Relaxed structures: Mn2Fe3Ni7

The amount of Pt in Mn2Fe3Ni7 was varied, by putting it in place of one Ni atom (site 3 of 5) in cells of 36, 24 and 12 atoms. In each cell the atoms and the lattice relaxed.

Mn2Fe3Ni7 (F222), spin-polarized, relaxed in PBEsol:
{"group": "F222", "cell": {"a": 4.933, "b": 7.15, "c": 14.876}, "sites": [["Fe", "4d", 0.25, 0.25, 0.75], ["Fe", "8h", 0.25, 0.25, 0.0786], ["Mn", "8g", 0, 0, 0.1674], ["Ni", "4a", 0, 0, 0], ["Ni", "4b", 0, 0, 0.5], ["Ni", "4c", 0.25, 0.25, 0.25], ["Ni", "8g", 0, 0, 0.3342], ["Ni", "8h", 0.25, 0.25, 0.5855]]}

Pt substituting for Ni (site 3 of 5) in Mn2Fe3Ni7 (F222), 4.76% Pt, spin-polarized, relaxed in r2SCAN:
36
Lattice="0.0002 -7.3938 0 7.4942 3.6967 0 0.0001 -3.6969 7.5302" pbc="T T T"
Ni 2.498 0 0
Mn 1.229 -5.569 1.214
Mn 3.768 -1.824 1.214
Mn 6.245 1.848 1.23
Ni 3.771 -5.584 1.283
Ni 1.225 -1.81 1.283
Ni 6.245 -1.849 1.298
Ni 0.009 -7.391 2.503
Pt 2.498 -3.697 2.508
Ni 4.987 -0.003 2.503
Fe 2.498 -7.394 2.582
Fe 5.061 -3.687 2.577
Fe 7.43 -0.01 2.577
Ni 1.234 -5.577 3.791
Ni 3.773 -5.576 3.785
Ni 6.245 -5.545 3.762
Ni 1.223 -1.817 3.785
Ni 3.763 -1.817 3.791
Ni 6.245 -1.849 3.77
Ni 2.498 -7.394 5.033
Ni 0.001 -3.696 5.029
Fe 2.498 -3.697 5.035
Ni 4.995 -3.698 5.029
Fe 7.486 -3.697 4.957
Fe 5.005 -0.001 4.957
Ni 1.25 -9.241 6.226
Ni 3.746 -5.547 6.226
Ni 6.245 -1.849 6.222
Mn 1.236 -5.549 6.295
Mn 6.245 -5.545 6.287
Mn 3.76 -1.845 6.295
Fe 2.498 -7.394 7.476
Ni 5.005 -7.394 7.522
Fe 5.008 -3.691 7.517
Ni 7.486 -3.697 7.522
Fe 7.483 -0.006 7.517

Pt substituting for Ni (site 3 of 5) in Mn2Fe3Ni7 (F222), 4.76% Pt, spin-polarized, relaxed in PBEsol:
36
Lattice="0 -7.1729 0 7.4432 3.5865 0 0 -3.5865 7.4829" pbc="T T T"
Mn 1.22 -5.409 1.211
Ni 3.744 -5.418 1.235
Ni 1.219 -1.755 1.235
Mn 3.742 -1.764 1.211
Mn 6.203 1.793 1.23
Ni 6.203 -1.793 1.258
Ni 0.005 -7.172 2.463
Pt 2.481 -3.586 2.467
Ni 4.957 -0.001 2.463
Fe 2.481 -7.173 2.569
Fe 5.022 -3.579 2.568
Fe 7.383 -0.008 2.568
Ni 6.203 -5.38 3.743
Ni 6.203 -1.793 3.748
Ni 1.221 -5.409 3.766
Ni 3.745 -5.406 3.762
Ni 1.217 -1.767 3.762
Ni 3.741 -1.764 3.766
Fe 7.431 -3.587 4.927
Fe 4.974 0.001 4.927
Ni 2.481 -7.173 5.016
Fe 2.481 -3.586 4.989
Ni 4.963 -3.586 5.023
Ni 7.442 0 5.023
Ni 1.241 -8.964 6.22
Mn 1.229 -5.38 6.248
Ni 3.722 -5.382 6.22
Mn 6.203 -5.38 6.247
Mn 3.734 -1.793 6.248
Ni 6.203 -1.793 6.224
Fe 2.481 -7.173 7.421
Ni 4.965 -7.172 7.482
Fe 7.431 -7.171 7.471
Ni 2.481 -3.586 7.478
Fe 4.974 -3.588 7.471
Ni 7.44 -3.587 7.482

Pt substituting for Ni (site 3 of 5) in Mn2Fe3Ni7 (F222), 7.14% Pt, spin-polarized, relaxed in r2SCAN:
24
Lattice="-5.0217 0 0 0 7.399 0 0 3.6995 -7.5478" pbc="T T T"
Mn -3.781 5.519 -6.335
Ni -1.236 5.504 -6.262
Ni -3.786 9.294 -6.262
Mn -1.24 9.279 -6.335
Fe -2.511 3.699 -4.959
Ni 0 3.699 -5.031
Pt -2.511 7.399 -5.038
Fe 0 7.399 -4.966
Ni -3.789 1.887 -3.753
Ni -1.233 5.512 -3.753
Ni -1.244 1.884 -3.75
Ni -3.778 5.515 -3.75
Fe 0 3.699 -2.569
Ni -2.511 3.699 -2.503
Fe -2.511 7.399 -2.504
Ni 0 7.399 -2.507
Ni -3.756 1.849 -1.311
Ni -1.266 5.55 -1.311
Mn -1.24 1.853 -1.24
Mn -3.781 5.546 -1.24
Fe -2.511 3.699 -0.058
Ni 0 3.699 -0.011
Ni -2.511 7.399 -0.005
Fe 0 7.399 -0.025

Pt substituting for Ni (site 3 of 5) in Mn2Fe3Ni7 (F222), 7.14% Pt, spin-polarized, relaxed in PBEsol:
24
Lattice="-4.9773 0.0006 0 -0.0009 7.1738 0 -0.0005 3.5869 -7.5071" pbc="T T T"
Mn -3.753 5.345 -6.294
Ni -1.23 5.34 -6.269
Ni -3.749 9.009 -6.269
Mn -1.226 9.003 -6.294
Ni 0 3.587 -5.035
Pt -2.49 7.174 -5.038
Fe -2.489 3.587 -4.927
Fe -0.001 7.174 -4.927
Ni -3.752 1.826 -3.731
Ni -1.229 1.826 -3.728
Ni -3.75 5.349 -3.728
Ni -1.226 5.349 -3.731
Fe 0 3.587 -2.554
Ni -2.489 3.587 -2.471
Fe -2.49 7.174 -2.505
Ni -0.001 7.174 -2.468
Ni -3.727 1.796 -1.266
Ni -1.252 5.379 -1.266
Mn -1.23 1.794 -1.239
Mn -3.748 5.38 -1.239
Fe -2.489 3.587 -0.062
Ni 0 3.587 -0.001
Ni -2.49 7.174 -0.006
Fe -0.001 7.174 -0.024

Pt substituting for Ni (site 3 of 5) in Mn2Fe3Ni7 (F222), 14.3% Pt, spin-polarized, relaxed in r2SCAN:
12
Lattice="2.5271 3.7103 0 -2.5294 3.7119 0 2.5283 -0.0008 7.6284" pbc="T T T"
Mn 1.264 1.855 1.191
Ni 1.262 5.566 1.261
Pt 2.527 3.71 2.541
Fe -0.001 3.711 2.619
Ni 1.264 1.855 3.872
Ni 1.262 5.566 3.873
Ni -0.001 3.711 5.101
Fe 2.527 3.71 5.1
Ni 1.262 5.566 6.3
Mn 1.264 1.855 6.377
Fe -0.001 3.711 7.555
Ni 2.527 3.71 7.609

Pt substituting for Ni (site 3 of 5) in Mn2Fe3Ni7 (F222), 14.3% Pt, spin-polarized, relaxed in PBEsol:
12
Lattice="2.5081 3.6129 0 -2.5069 3.612 0 2.5075 0.0004 7.5647" pbc="T T T"
Mn 1.254 1.806 1.192
Ni 1.255 5.419 1.213
Pt 2.508 3.613 2.494
Fe 0.001 3.612 2.606
Ni 1.254 1.806 3.838
Ni 1.255 5.419 3.837
Ni 0.001 3.612 5.079
Fe 2.508 3.613 5.051
Mn 1.254 1.806 6.314
Ni 1.255 5.419 6.287
Fe 0.001 3.612 7.489
Ni 2.508 3.613 7.553
